Relaxed structures: NbMo3Co3

A uniaxial stress strained NbMo3Co3 along [11-20]. Positive strain is tensile. The atoms and the rest of the lattice relaxed, so that the only stress is the imposed one.

NbMo3Co3 (P-6m2), -0.75% uniaxial strain along [11-20], relaxed in r2SCAN:
{"group": "Amm2", "cell": {"a": 4.762, "b": 4.74, "c": 8.299}, "sites": [["Co", "2b", 0.5, 0, 0.498], ["Co", "4e", 0.5, 0.2473, 0.251], ["Mo", "2a", 0, 0, 0.3333], ["Mo", "4c", 0.2451, 0, 0], ["Nb", "2a", 0, 0, 0.6668]]}

NbMo3Co3 (P-6m2), -0.75% uniaxial strain along [11-20], relaxed in PBEsol:
{"group": "Amm2", "cell": {"a": 4.74, "b": 4.715, "c": 8.255}, "sites": [["Co", "2b", 0.5, 0, 0.4982], ["Co", "4e", 0.5, 0.2477, 0.2508], ["Mo", "2a", 0, 0, 0.3334], ["Mo", "4c", 0.2452, 0, 0], ["Nb", "2a", 0, 0, 0.6667]]}

NbMo3Co3 (P-6m2), -1.5% uniaxial strain along [11-20], relaxed in r2SCAN:
{"group": "Amm2", "cell": {"a": 4.767, "b": 4.704, "c": 8.323}, "sites": [["Co", "2b", 0.5, 0, 0.4979], ["Co", "4e", 0.5, 0.2475, 0.251], ["Mo", "2a", 0, 0, 0.3333], ["Mo", "4c", 0.2451, 0, 0], ["Nb", "2a", 0, 0, 0.6669]]}

NbMo3Co3 (P-6m2), -1.5% uniaxial strain along [11-20], relaxed in PBEsol:
{"group": "Amm2", "cell": {"a": 4.746, "b": 4.679, "c": 8.279}, "sites": [["Co", "2b", 0.5, 0, 0.4981], ["Co", "4e", 0.5, 0.2478, 0.2508], ["Mo", "2a", 0, 0, 0.3334], ["Mo", "4c", 0.2452, 0, 0], ["Nb", "2a", 0, 0, 0.6668]]}

NbMo3Co3 (P-6m2), -2.25% uniaxial strain along [11-20], relaxed in r2SCAN:
{"group": "Amm2", "cell": {"a": 4.773, "b": 4.669, "c": 8.346}, "sites": [["Co", "2b", 0.5, 0, 0.4978], ["Co", "4e", 0.5, 0.2477, 0.251], ["Mo", "2a", 0, 0, 0.3333], ["Mo", "4c", 0.245, 0, 0.9999], ["Nb", "2a", 0, 0, 0.6669]]}

NbMo3Co3 (P-6m2), -2.25% uniaxial strain along [11-20], relaxed in PBEsol:
{"group": "Amm2", "cell": {"a": 4.752, "b": 4.643, "c": 8.302}, "sites": [["Co", "2b", 0.5, 0, 0.4981], ["Co", "4e", 0.5, 0.248, 0.2508], ["Mo", "2a", 0, 0, 0.3335], ["Mo", "4c", 0.2451, 0, 0], ["Nb", "2a", 0, 0, 0.6668]]}

NbMo3Co3 (P-6m2), -2.25% uniaxial strain along [11-20], other dimensions held, relaxed in r2SCAN:
{"group": "Amm2", "cell": {"a": 4.757, "b": 4.669, "c": 8.272}, "sites": [["Co", "2b", 0.5, 0, 0.498], ["Co", "4e", 0.5, 0.2476, 0.251], ["Mo", "2a", 0, 0, 0.3333], ["Mo", "4c", 0.2452, 0, 0], ["Nb", "2a", 0, 0, 0.6669]]}

NbMo3Co3 (P-6m2), -2.25% uniaxial strain along [11-20], other dimensions held, relaxed in PBEsol:
{"group": "Amm2", "cell": {"a": 4.735, "b": 4.643, "c": 8.228}, "sites": [["Co", "2b", 0.5, 0, 0.4982], ["Co", "4e", 0.5, 0.248, 0.2508], ["Mo", "2a", 0, 0, 0.3334], ["Mo", "4c", 0.2453, 0, 0], ["Nb", "2a", 0, 0, 0.6668]]}
